Relaxed structures: Nb2SSe2Te

The S and Se atoms of Nb2SSe2Te were arranged in different patterns on the sites that they share. All patterns used one cell of 12 atoms with 6 of these sites, and the atoms and the lattice relaxed.

Nb2SSe2Te (P3m1), P3m1 order with 8% unlike pairs, relaxed in r2SCAN+D3(BJ) (VASP):
{"group": "P3m1", "cell": {"a": 3.476, "c": 12.973}, "sites": [["Nb", "1b", "1/3", "2/3", 0.2382], ["Nb", "1c", "2/3", "1/3", 0.7477], ["S", "1b", "1/3", "2/3", 0.6344], ["Se", "1b", "1/3", "2/3", 0.8775], ["Se", "1c", "2/3", "1/3", 0.1143], ["Te", "1c", "2/3", "1/3", 0.3879]]}

Nb2SSe2Te (P3m1), P3m1 order with 8% unlike pairs, relaxed in rev-vdW-DF2 (VASP):
{"group": "P3m1", "cell": {"a": 3.465, "c": 12.964}, "sites": [["Nb", "1a", 0, 0, 0.2384], ["Nb", "1c", "2/3", "1/3", 0.7473], ["S", "1a", 0, 0, 0.6327], ["Se", "1a", 0, 0, 0.8788], ["Se", "1c", "2/3", "1/3", 0.1125], ["Te", "1c", "2/3", "1/3", 0.3903]]}

Nb2SSe2Te (P3m1), P3m1 order with 31% unlike pairs, relaxed in r2SCAN+D3(BJ) (VASP):
{"group": "P3m1", "cell": {"a": 3.481, "c": 12.917}, "sites": [["Nb", "1a", 0, 0, 0.7694], ["Nb", "1c", "2/3", "1/3", 0.2337], ["S", "1a", 0, 0, 0.1207], ["Se", "1a", 0, 0, 0.3642], ["Se", "1c", "2/3", "1/3", 0.8931], ["Te", "1c", "2/3", "1/3", 0.619]]}

Nb2SSe2Te (P3m1), P3m1 order with 31% unlike pairs, relaxed in rev-vdW-DF2 (VASP):
{"group": "P3m1", "cell": {"a": 3.471, "c": 12.905}, "sites": [["Nb", "1b", "1/3", "2/3", 0.7662], ["Nb", "1c", "2/3", "1/3", 0.2308], ["S", "1c", "2/3", "1/3", 0.8805], ["Se", "1b", "1/3", "2/3", 0.1051], ["Se", "1c", "2/3", "1/3", 0.634], ["Te", "1b", "1/3", "2/3", 0.3834]]}

Nb2SSe2Te (P3m1), P3m1 order with 27% unlike pairs, relaxed in r2SCAN+D3(BJ) (VASP):
{"group": "P3m1", "cell": {"a": 3.482, "c": 25.852}, "sites": [["Nb", "1a", 0, 0, 0.3858], ["Nb", "1a", 0, 0, 0.8856], ["Nb", "1c", "2/3", "1/3", 0.1174], ["Nb", "1c", "2/3", "1/3", 0.6197], ["S", "1a", 0, 0, 0.061], ["S", "1c", "2/3", "1/3", 0.4403], ["Se", "1a", 0, 0, 0.1826], ["Se", "1a", 0, 0, 0.556], ["Se", "1a", 0, 0, 0.6838], ["Se", "1c", "2/3", "1/3", 0.9473], ["Te", "1c", "2/3", "1/3", 0.3101], ["Te", "1c", "2/3", "1/3", 0.8105]]}

Nb2SSe2Te (P3m1), P3m1 order with 27% unlike pairs, relaxed in rev-vdW-DF2 (VASP):
{"group": "P3m1", "cell": {"a": 3.474, "c": 25.827}, "sites": [["Nb", "1a", 0, 0, 0.3855], ["Nb", "1a", 0, 0, 0.8856], ["Nb", "1c", "2/3", "1/3", 0.1176], ["Nb", "1c", "2/3", "1/3", 0.62], ["S", "1a", 0, 0, 0.0604], ["S", "1c", "2/3", "1/3", 0.4406], ["Se", "1a", 0, 0, 0.1836], ["Se", "1a", 0, 0, 0.5553], ["Se", "1a", 0, 0, 0.685], ["Se", "1c", "2/3", "1/3", 0.9483], ["Te", "1c", "2/3", "1/3", 0.3087], ["Te", "1c", "2/3", "1/3", 0.8094]]}

Nb2SSe2Te (P3m1), P3m1 order with 19% unlike pairs, relaxed in r2SCAN+D3(BJ) (VASP):
{"group": "P3m1", "cell": {"a": 3.478, "c": 25.893}, "sites": [["Nb", "1a", 0, 0, 0.3834], ["Nb", "1a", 0, 0, 0.8823], ["Nb", "1c", "2/3", "1/3", 0.128], ["Nb", "1c", "2/3", "1/3", 0.615], ["S", "1a", 0, 0, 0.1847], ["S", "1a", 0, 0, 0.5586], ["Se", "1a", 0, 0, 0.063], ["Se", "1a", 0, 0, 0.6801], ["Se", "1c", "2/3", "1/3", 0.4451], ["Se", "1c", "2/3", "1/3", 0.9443], ["Te", "1c", "2/3", "1/3", 0.3082], ["Te", "1c", "2/3", "1/3", 0.8073]]}

Nb2SSe2Te (P3m1), P3m1 order with 19% unlike pairs, relaxed in rev-vdW-DF2 (VASP):
{"group": "P3m1", "cell": {"a": 3.468, "c": 25.87}, "sites": [["Nb", "1a", 0, 0, 0.3833], ["Nb", "1a", 0, 0, 0.8821], ["Nb", "1c", "2/3", "1/3", 0.1282], ["Nb", "1c", "2/3", "1/3", 0.6151], ["S", "1a", 0, 0, 0.1856], ["S", "1a", 0, 0, 0.558], ["Se", "1a", 0, 0, 0.0623], ["Se", "1a", 0, 0, 0.6811], ["Se", "1c", "2/3", "1/3", 0.446], ["Se", "1c", "2/3", "1/3", 0.9451], ["Te", "1c", "2/3", "1/3", 0.3071], ["Te", "1c", "2/3", "1/3", 0.8061]]}
